SrYB2O6 (R-3)

SrYB2O6 was derived from BaScB2O6 (R-3) by replacing Sc by Y, then replacing Ba by Sr.

How was it computed?
Our DFT code relaxed the cell in r2SCAN, with our DFT code's soft PAW datasets, plane waves to 500 eV, Gaussian smearing of 0.1 eV. A copy was also relaxed with the hybrid HSE06 (our DFT code) and PBEsol (our DFT code).

Computing times, on virtual CPUs of a shared AMD EPYC server
Method | k-points | One run
r2SCAN (our DFT code) | 7×7×7 | 49 s on 1 CPU
r2SCAN (VASP) | 7×7×7 | not given
PBEsol (our DFT code) | 7×7×7 | 29 s on 1 CPU
r2SCAN (our DFT code, second run) | 7×7×7 | 32 s on 1 CPU
rMS-RPBEl (VASP) | 7×7×7 | not given
HSE06 (our DFT code) | 7×7×7 | 33 s on 6 CPUs
HISS (our DFT code) | 7×7×7 | 36 s on 6 CPUs
One run is the wall time to compute the 10-atom cell from scratch, at fixed geometry with those k-points, plus any analysis of its bands, orbitals and charges, which differs between methods.

HSE06 tends to make a metal's bands too wide and its moments too large, so a GGA is often nearer to measurement. The density of states is a broadened average over interpolated bands, and can be 20% or more from the value at the Fermi level itself. A review of the runs doubts the density of states, as the average over energy may be far from the value at the Fermi level itself, and can even change the other way.

Where are the atoms?
The crystal is trigonal (R-3). Its primitive cell in JSON:
{"lattice_angstrom": [[2.5605, 4.435, 0.0], [-2.5605, 4.435, 0.0], [0.0, -2.9567, 5.8569]], "species": ["B", "B", "O", "O", "O", "O", "O", "O", "Y", "Sr"], "fractional": [[0.7561, 0.7561, 0.2684], [0.2439, 0.2439, 0.7316], [0.504, 0.7271, 0.2669], [0.496, 0.2729, 0.7331], [0.7271, 0.0358, 0.2669], [0.2729, 0.9642, 0.7331], [0.0358, 0.504, 0.2669], [0.9642, 0.496, 0.7331], [0.5, 0.5, 0.5], [0.0, 0.0, 0.0]]}

What does the calculation predict?
Property | r2SCAN | HSE06 | PBEsol
Formation energy (eV/atom) | −2.928 | −2.748 | −2.774
Volume per atom (Å³) | 13.30 | 13.36 | 13.12
Bulk modulus (GPa) | n/a | 88 | 90
Density of states at E_F (states/eV per atom) | 0.81 | 0.63 | 0.79

It has no band gap in r2SCAN, and the states at the Fermi level are mainly O p. It has none in HSE06 or HISS either.

What is known of its stability?
At 0 K, r2SCAN finds no imaginary vibration at the zone centre, though the machine-learned potential MACE-MPA-0 finds it unstable, with imaginary vibration in a supercell of 80 atoms (down to 45i cm⁻¹).